Relaxed structures: ZrWN2

In ZrWN2, every Zr atom was replaced by Ti, Mo or Hf. Each began in the structure of ZrWN2, and the atoms and the lattice relaxed within its symmetry.

TiWN2 (P-6), relaxed in r2SCAN (VASP):
{"group": "P-6", "cell": {"a": 5.095, "c": 5.626}, "sites": [["N", "3j", 0.0031, 0.3916, 0], ["N", "3k", 0.0019, 0.3882, 0.5], ["Ti", "1a", 0, 0, 0], ["Ti", "2i", "2/3", "1/3", 0.2485], ["W", "1b", 0, 0, 0.5], ["W", "2h", "1/3", "2/3", 0.2486]]}

TiWN2 (P-6), relaxed in PBE (VASP):
{"group": "P-6", "cell": {"a": 5.112, "c": 5.645}, "sites": [["N", "3j", 0.0031, 0.3916, 0], ["N", "3k", 0.002, 0.3884, 0.5], ["Ti", "1a", 0, 0, 0], ["Ti", "2i", "2/3", "1/3", 0.2483], ["W", "1b", 0, 0, 0.5], ["W", "2h", "1/3", "2/3", 0.2484]]}

MoWN2 (P-6), relaxed in r2SCAN (VASP):
{"group": "P-6", "cell": {"a": 5.125, "c": 5.757}, "sites": [["Mo", "1a", 0, 0, 0], ["Mo", "2i", "2/3", "1/3", 0.2497], ["N", "3j", 0.0058, 0.3908, 0], ["N", "3k", 0.0068, 0.3865, 0.5], ["W", "1b", 0, 0, 0.5], ["W", "2h", "1/3", "2/3", 0.2492]]}

MoWN2 (P-6), relaxed in PBE (VASP):
{"group": "P-6", "cell": {"a": 5.139, "c": 5.782}, "sites": [["Mo", "1a", 0, 0, 0], ["Mo", "2i", "2/3", "1/3", 0.2487], ["N", "3j", 0.0059, 0.3912, 0], ["N", "3k", 0.0058, 0.3869, 0.5], ["W", "1b", 0, 0, 0.5], ["W", "2h", "1/3", "2/3", 0.2493]]}

MoWN2 (P-6), held on the lattice of ZrWN2, relaxed in r2SCAN (VASP):
{"group": "P-6", "cell": {"a": 5.273, "c": 5.862}, "sites": [["Mo", "1a", 0, 0, 0], ["Mo", "2i", "2/3", "1/3", 0.2482], ["N", "3j", 0.0096, 0.3881, 0], ["N", "3k", 0.0097, 0.3819, 0.5], ["W", "1b", 0, 0, 0.5], ["W", "2h", "1/3", "2/3", 0.249]]}

MoWN2 (P-6), held on the lattice of ZrWN2, relaxed in PBE (VASP):
{"group": "P-6", "cell": {"a": 5.29, "c": 5.879}, "sites": [["Mo", "1a", 0, 0, 0], ["Mo", "2i", "2/3", "1/3", 0.2476], ["N", "3j", 0.0091, 0.3882, 0], ["N", "3k", 0.009, 0.3824, 0.5], ["W", "1b", 0, 0, 0.5], ["W", "2h", "1/3", "2/3", 0.2488]]}
